Relaxed structures: La2Se2HF

In La2Se2HF, one La atom in 8 (next to 3 H) was replaced by Sc, Ti or Cd. All runs used one cell of 24 atoms, in which the atoms and the lattice relaxed.

Sc substituting for La (next to 3 H) in La2Se2HF (P-6m2), 1 in 8, relaxed in r2SCAN (our DFT code):
{"group": "P-6m2", "cell": {"a": 8.272, "c": 8.108}, "sites": [["F", "1a", 0, 0, 0], ["F", "3j", 0.001, 0.5005, 0], ["H", "1d", "1/3", "2/3", 0.5], ["H", "3k", 0.2958, 0.1479, 0.5], ["La", "1c", "1/3", "2/3", 0], ["La", "3j", 0.3316, 0.1658, 0], ["La", "3k", 0.0028, 0.5014, 0.5], ["Sc", "1b", 0, 0, 0.5], ["Se", "2i", "2/3", "1/3", 0.2582], ["Se", "6n", 0.1629, 0.3257, 0.2589]]}

Sc substituting for La (next to 3 H) in La2Se2HF (P-6m2), 1 in 8, relaxed in PBEsol (our DFT code):
{"group": "P-6m2", "cell": {"a": 8.179, "c": 7.957}, "sites": [["F", "1a", 0, 0, 0], ["F", "3j", 0.0021, 0.501, 0], ["H", "1d", "1/3", "2/3", 0.5], ["H", "3k", 0.3006, 0.1503, 0.5], ["La", "1c", "1/3", "2/3", 0], ["La", "3j", 0.3318, 0.1659, 0], ["La", "3k", 0.0018, 0.5009, 0.5], ["Sc", "1b", 0, 0, 0.5], ["Se", "2i", "2/3", "1/3", 0.2579], ["Se", "6n", 0.1619, 0.3237, 0.2611]]}

Ti substituting for La (next to 3 H) in La2Se2HF (P-6m2), 1 in 8, spin-polarized, relaxed in r2SCAN (VASP):
{"group": "P-6m2", "cell": {"a": 8.263, "c": 8.102}, "sites": [["F", "1a", 0, 0, 0], ["F", "3j", 0.501, 0.002, 0], ["H", "1d", "1/3", "2/3", 0.5], ["H", "3k", 0.2726, 0.1363, 0.5], ["La", "1c", "1/3", "2/3", 0], ["La", "3j", 0.3314, 0.1657, 0], ["La", "3k", 0.006, 0.503, 0.5], ["Se", "2i", "2/3", "1/3", 0.2617], ["Se", "6n", 0.1643, 0.3287, 0.2581], ["Ti", "1b", 0, 0, 0.5]]}

Ti substituting for La (next to 3 H) in La2Se2HF (P-6m2), 1 in 8, spin-polarized, relaxed in PBEsol (our DFT code):
{"group": "P-6m2", "cell": {"a": 8.164, "c": 7.928}, "sites": [["F", "1e", "2/3", "1/3", 0], ["F", "3j", 0.168, 0.3361, 0], ["H", "1d", "1/3", "2/3", 0.5], ["H", "3k", 0.3956, 0.1978, 0.5], ["La", "1c", "1/3", "2/3", 0], ["La", "3j", 0.3347, 0.1674, 0], ["La", "3k", 0.1691, 0.3382, 0.5], ["Se", "2g", 0, 0, 0.2606], ["Se", "6n", 0.5064, 0.0127, 0.2641], ["Ti", "1f", "2/3", "1/3", 0.5]]}

Cd substituting for La (next to 3 H) in La2Se2HF (P-6m2), 1 in 8, relaxed in r2SCAN (our DFT code):
{"group": "P-6m2", "cell": {"a": 8.332, "c": 8.174}, "sites": [["Cd", "1b", 0, 0, 0.5], ["F", "1a", 0, 0, 0], ["F", "3j", 0.5039, 0.0078, 0], ["H", "1d", "1/3", "2/3", 0.5], ["H", "3k", 0.285, 0.1425, 0.5], ["La", "1c", "1/3", "2/3", 0], ["La", "3j", 0.3319, 0.166, 0], ["La", "3k", 0.0068, 0.5034, 0.5], ["Se", "2i", "2/3", "1/3", 0.2641], ["Se", "6n", 0.1701, 0.3403, 0.2503]]}

Cd substituting for La (next to 3 H) in La2Se2HF (P-6m2), 1 in 8, relaxed in PBEsol (our DFT code):
{"group": "P-6m2", "cell": {"a": 8.234, "c": 8.026}, "sites": [["Cd", "1b", 0, 0, 0.5], ["F", "1a", 0, 0, 0], ["F", "3j", 0.5031, 0.0061, 0], ["H", "1d", "1/3", "2/3", 0.5], ["H", "3k", 0.2895, 0.1447, 0.5], ["La", "1c", "1/3", "2/3", 0], ["La", "3j", 0.332, 0.166, 0], ["La", "3k", 0.006, 0.503, 0.5], ["Se", "2i", "2/3", "1/3", 0.2633], ["Se", "6n", 0.1694, 0.3389, 0.2523]]}
